Relaxed structures: GaAs

In GaAs, every Ga atom was replaced by B or Al. Each began in the structure of GaAs, and the atoms and the lattice relaxed within its symmetry.

GaAs (F-43m), relaxed in RPBE+D3 (GPAW):
{"group": "F-43m", "cell": {"a": 5.739}, "sites": [["As", "4c", 0.25, 0.25, 0.25], ["Ga", "4a", 0, 0, 0]]}

BAs (F-43m), relaxed in RPBE+D3 (GPAW):
{"group": "F-43m", "cell": {"a": 4.805}, "sites": [["As", "4c", 0.25, 0.25, 0.25], ["B", "4a", 0, 0, 0]]}

AlAs (F-43m), relaxed in RPBE+D3 (GPAW):
{"group": "F-43m", "cell": {"a": 5.706}, "sites": [["Al", "4a", 0, 0, 0], ["As", "4c", 0.25, 0.25, 0.25]]}

AlAs (F-43m), held on the lattice of GaAs, relaxed in PBEsol (Quantum ESPRESSO):
{"group": "F-43m", "cell": {"a": 5.664}, "sites": [["Al", "4a", 0, 0, 0], ["As", "4c", 0.25, 0.25, 0.25]]}

AlAs (F-43m), held on the lattice of GaAs, relaxed in RPBE+D3 (GPAW):
{"group": "F-43m", "cell": {"a": 5.74}, "sites": [["Al", "4a", 0, 0, 0], ["As", "4c", 0.25, 0.25, 0.25]]}
